Fe7Pd (I4/mmm)

This crystal was derived from Fe7Ni (I4/mmm) by replacing Ni by Pd.

Method
PBEsol: plane-wave DFT (VASP), gave the structure
HSE06: hybrid DFT (our DFT code), at the PBEsol geometry

Computing times, on virtual CPUs of a shared AMD EPYC server
Method | k-points | One run
PBEsol (VASP) | 9×9×9 | not given
r2SCAN (our DFT code) | 9×9×9 | 74 s on 1 CPU
HSE06 (our DFT code) | 7×7×7 | 68 s on 12 CPUs
HSE12s (our DFT code) | 7×7×7 | 1.8 min on 12 CPUs
RPA@PBEsol (VASP) | n/a | not given
PBEsol+DMFT (w2dynamics) | 10×10×10 | not given
One run is the wall time to compute the 8-atom cell from scratch, at fixed geometry with those k-points, plus any analysis of its bands, orbitals and charges, which differs between methods. The RPA's time for a cell covers about twenty starts of its program, on the primitive cell and several k-meshes, which count as one run. DMFT's k-points and times are for primitive cells, which can have fewer atoms, and one run covers its bands and all the iterations of its loop.

The anisotropy is the energy with the spins across an axis, as a mean over such directions, less that with them along it. Here that axis is the crystal's main axis of symmetry. It is the spin-orbit part alone, with no dipolar or shape energy, for a perfectly ordered crystal at 0 K, from the magnetic force theorem on a finer k-mesh than the one listed (in the first method, 16×16×16). In tests on 17 metals, PBEsol gave the measured sign for 16, but came within a factor of two for only 10. HSE06 tends to make a metal's bands too wide and its moments too large, so a GGA is often nearer to measurement. Bulk Fe7Pd was computed with parallel spins. At its relaxed geometry under PBEsol, the lower of two antiparallel starts ends about 55 meV per magnetic atom higher, and no other order was tried.

Structure
The crystal is tetragonal (I4/mmm). Its primitive cell in JSON:
{"lattice_angstrom": [[-4.0309, 0.0, 0.0], [0.0, 4.0309, 0.0], [2.0155, -2.0155, -5.7739]], "species": ["Fe", "Fe", "Fe", "Fe", "Fe", "Fe", "Fe", "Pd"], "fractional": [[0.0, 0.0, 0.0], [0.7512, 0.7512, 0.5024], [0.2488, 0.2488, 0.4976], [0.8691, 0.3691, 0.7381], [0.1309, 0.6309, 0.2619], [0.3691, 0.8691, 0.7381], [0.6309, 0.1309, 0.2619], [0.5, 0.5, 0.0]]}

Properties
Property | PBEsol | HSE06
Formation energy (eV/atom) | 0.062 | n/a
Spin moment per atom (μB) | 2.28 | 2.56
Volume per atom (Å³) | 11.73 | n/a
Magnetocrystalline anisotropy (positive for an easy axis), in meV/atom | −0.010 | n/a

It has no band gap in PBEsol, and the states at the Fermi level are mainly Fe d. It has none in HSE06 or HSE12s either. Dynamical mean-field theory (PBEsol+DMFT in w2dynamics; U = 6.6 eV and J = 0.82 eV on Fe d; U = 5.1 eV and J = 0.7 eV on Pd d) describes the paramagnet at 600 K. Such results depend on U and J. The paramagnet is a bad metal, in which d electrons of Fe scatter too strongly to form quasiparticles, so it has no mass enhancement. It has unscreened d moments of up to 2.1 μB.

Stability
At 0 K, PBEsol in our DFT code finds no imaginary vibration at the zone centre, though the machine-learned potential SevenNet-0 finds a vibration that is very soft or unstable. In PBEsol it is unstable against its elements. The RPA's numerical error is about 5 meV per atom in a crystal with a clear gap and 15 in one without (40 in a magnetic metal), or at times three times that, so it doesn't resolve smaller differences. Its formation energies count from magnetic elements whose own energies can be 0.1 to 0.2 eV per atom off. In RPA@PBEsol (VASP), at the PBEsol geometry and so with some strain energy, this crystal's formation energy from the elements is −0.028 eV/atom.